Computed properties of Al8P3As2Sb3 (Pm)

Al8P3As2Sb3 was derived from In8P3As2Sb3 (Pm; itself made from In4P3As by substitution) by replacing In by Al.

The geometry is from r2SCAN (VASP, 450 eV cutoff) under symmetry constraints. Single-point runs followed with the hybrid HSE06+D3(BJ) (VASP). Values from PBEsol (VASP) follow a separate relaxation.

Computing times, on virtual CPUs of a shared Intel Xeon server
Method | k-points | One run
r2SCAN (VASP) | 3×3×3 | not given
r2SCAN (GPAW) | 3×3×3 | 13 min on 8 CPUs
PBEsol (VASP) | 3×3×3 | not given
mBJ (VASP) | 3×3×3 | not given
HSE06+D3(BJ) (VASP) | 2×2×2 | not given
One run is the wall time to compute the 16-atom cell from scratch, at fixed geometry with those k-points, plus any analysis of its bands, orbitals and charges, which differs between methods.

The formation energy's elemental references include orthorhombic P.

Property | r2SCAN | HSE06+D3(BJ) | PBEsol
Band gap (eV) | 0.97 | 1.34 | 0.57
Formation energy (eV/atom) | −0.472 | n/a | −0.311
Volume per atom (Å³) | 24.23 | n/a | 24.16
Harmonic-mean electron mass (m_e) | 0.296 | n/a | 0.287
Harmonic-mean hole mass (m_e) | 0.27 | n/a | 0.25

In r2SCAN the gap is indirect; the valence edge is mainly Sb p; the conduction edge is mainly Al p and As s.

At 0 K, the machine-learned potential PET-OMAD-S finds no imaginary vibration at the zone centre.

The crystal is monoclinic (Pm). Its primitive cell in extended XYZ format, in Å:
16
Lattice="0 -2.3425 6.6772 8.1877 0 0 0 7.0905 0.0035" pbc="T T T"
P 0 2.369 5.836
P 4.094 0.021 2.506
P 4.094 2.379 5.849
As 2.094 3.551 2.504
As 6.094 3.551 2.504
Al 0 4.607 6.587
Al 2.055 3.681 0.008
Al 2.216 5.886 3.259
Al 0 2.514 3.412
Al 4.094 6.927 0.137
Al 6.133 3.681 0.008
Al 5.972 5.886 3.259
Al 4.094 2.315 3.371
Sb 0 0.014 2.513
Sb 2.097 -1.154 5.848
Sb 6.09 -1.154 5.848